Crystal record: HfZrWTiTe8 (C2)

This crystal was built from Zr2WTiTe8 (C2/m; itself made from ZrTiTe4 by substitution) by replacing 50% of the Zr by Hf in an ordered pattern.

r2SCAN+rVV10: meta-GGA DFT (VASP), gave the structure
HSE06: hybrid DFT (VASP), at the r2SCAN+rVV10 geometry
rev-vdW-DF2: plane-wave DFT (VASP), relaxed for itself
M11-L: meta-GGA DFT (VASP), at the r2SCAN+rVV10 geometry

Computing times, on virtual CPUs of a shared Intel Xeon server
Method | k-points | One run
r2SCAN+rVV10 (VASP) | 5×5×5 | not given
rev-vdW-DF2 (VASP) | 5×5×5 | not given
M11-L (VASP) | 5×5×5 | not given
HSE06 (VASP) | 6×6×6 | not given
PBEsol+DMFT (w2dynamics) | 6×6×6 | 13 min on 16 CPUs
One run is the wall time to compute the 12-atom cell from scratch, at fixed geometry with those k-points, plus any analysis of its bands, orbitals and charges, which differs between methods. HSE06 (VASP) takes its exact exchange from every second k-point along each axis. DMFT's k-points and times are for primitive cells, which can have fewer atoms, and one run covers its bands and all the iterations of its loop.

HSE06 tends to make a metal's bands too wide and its moments too large, so a GGA is often nearer to measurement. M11-L is a meta-GGA of the Minnesota family, with one local exchange at short range and another at long range. The density of states is a broadened average over interpolated bands, and can be 20% or more from the value at the Fermi level itself. The k-mesh alone can make changes of about 3% in the density of states, so its trend here is hardly resolved.

The crystal is monoclinic (C2). Its primitive cell in extended XYZ format, in Å:
12
Lattice="0.03 -3.8157 -6.76 0.03 3.8157 -6.76 6.5866 0 0.0041" pbc="T T T"
Ti 0.03 -0.009 -6.76
Hf 3.323 1.932 -6.758
Zr 3.323 -1.96 -6.758
Te 5.583 1.924 -8.479
Te 1.047 -1.919 -5.009
Te 2.13 -0.016 -1.812
Te 4.471 0.015 -4.977
Te 5.599 -1.919 -8.507
Te 1.064 1.924 -5.037
Te 2.176 0.015 -8.539
Te 4.517 -0.016 -11.704
W 0.03 -3.784 -6.76

Method | Formation energy (eV/atom) | Volume per atom (Å³) | Density of states within 0.4 eV of E_F (states/eV per atom)
r2SCAN+rVV10 | −0.646 | 28.32 | 0.52
HSE06 | n/a | n/a | 0.40
rev-vdW-DF2 | −0.548 | 27.42 | 0.56
M11-L | n/a | n/a | 0.58

It has no band gap in r2SCAN+rVV10, and the states at the Fermi level are mainly W d and Te p. It has none in HSE06 either. Dynamical mean-field theory (PBEsol+DMFT in w2dynamics; U = 3.7 eV and J = 0.57 eV on Ti d; a static U of 2 eV on Te p) describes the paramagnet at 600 K. Such results depend on U and J, and some true Mott insulators stay metals. The paramagnet is a Fermi liquid. It has a mass enhancement of 1.0 and no large unscreened d moment.